Monoclinic CuH4GaO4 from first principles

This crystal was built from LiH4AlO4 (P2/m; itself made from H2CdO2 by substitution) by replacing Al by Ga, then replacing Li by Cu.

How was it computed?
Quantum ESPRESSO relaxed the cell in PBE+D3(BJ), with GBRV 1.5 ultrasoft PBE pseudopotentials, cutoffs of 50 Ry for the orbitals and 400 Ry for the density, and Gaussian smearing of 0.1 eV.

Computing times, on virtual CPUs of a shared server
Method | k-points | One run
PBE+D3(BJ) (Quantum ESPRESSO) | 7×9×6 | 2.2 min on 6 CPUs
One run is the wall time to compute the 10-atom cell from scratch, at fixed geometry with those k-points, plus any analysis of its bands, orbitals and charges, which differs between methods.

A machine-learned potential finds that this structure, once disturbed, distorts and gains at least 88 meV per atom. The density of states is a broadened average over interpolated bands, and can be 20% or more from the value at the Fermi level itself. The orbitals' densities at the program's own Fermi level add up to more than the PBE+D3(BJ) density of states. Two such values in three are over 10% too low, and some by half.

What does the calculation predict?
Property | PBE+D3(BJ)
Formation energy (eV/atom) | −0.966
Volume per atom (Å³) | 8.45
Density of states at E_F (states/eV per atom) | 0.13

It has no band gap in PBE+D3(BJ), and the states at the Fermi level are mainly Cu d.

Where are the atoms?
The crystal is monoclinic (P2/m). Its primitive cell in extended XYZ format, in Å:
10
Lattice="4.5291 0 -0.1063 0 3.1594 0 -0.1095 0 5.9091" pbc="T T T"
H 2.611 0 1.682
H 2.033 1.58 0.795
H 2.386 1.58 5.008
H 1.809 0 4.121
Cu -0.055 1.58 2.955
O 3.593 0 1.646
O 1.048 1.58 0.761
O 3.372 1.58 5.041
O 0.826 0 4.157
Ga 0 0 0